Tetragonal SrAg2AlSb from first principles

The starting structure is that of SrAg2Sn2 (I4/mmm), with Sn replaced by equal parts of Al and Sb in one ordered arrangement.

How was it computed?
LDA: plane-wave DFT (Quantum ESPRESSO), gave the structure
PET-OMat-S: machine-learned potential, relaxed for itself

Computing times, on virtual CPUs of a shared server
Method | k-points | One run
LDA (Quantum ESPRESSO) | 8×8×8 | 72 s on 4 CPUs
PET-OMat-S | n/a | under 1 s on 1 CPU
One run is the wall time to compute the 5-atom cell from scratch, at fixed geometry with those k-points, plus any analysis of its bands, orbitals and charges, which differs between methods.

The density of states is a broadened average over interpolated bands, and can be 20% or more from the value at the Fermi level itself.

Where are the atoms?
{"space_group": "I4mm (No. 107)", "abc_angstrom": [4.433, 4.433, 11.277], "angles": [90, 90, 90], "sites": [["Al", "2a", 0, 0, 0.6261], ["Sr", "2a", 0, 0, 0.0012], ["Ag", "4b", 0, 0.5, 0.2408], ["Sb", "2a", 0, 0, 0.3911]]}

What is known of its stability?
At 0 K, LDA in the program GPAW finds no imaginary vibration at the zone centre.

What does the calculation predict?
Property | LDA | PET-OMat-S
Formation energy (eV/atom) | −0.444 | −0.399
Volume per atom (Å³) | 22.16 | 24.28
Bulk modulus (GPa) | n/a | 51
Density of states at E_F (states/eV per atom) | 0.28 | n/a
Highest phonon at Γ (cm⁻¹) | n/a | 270

It has no band gap in LDA.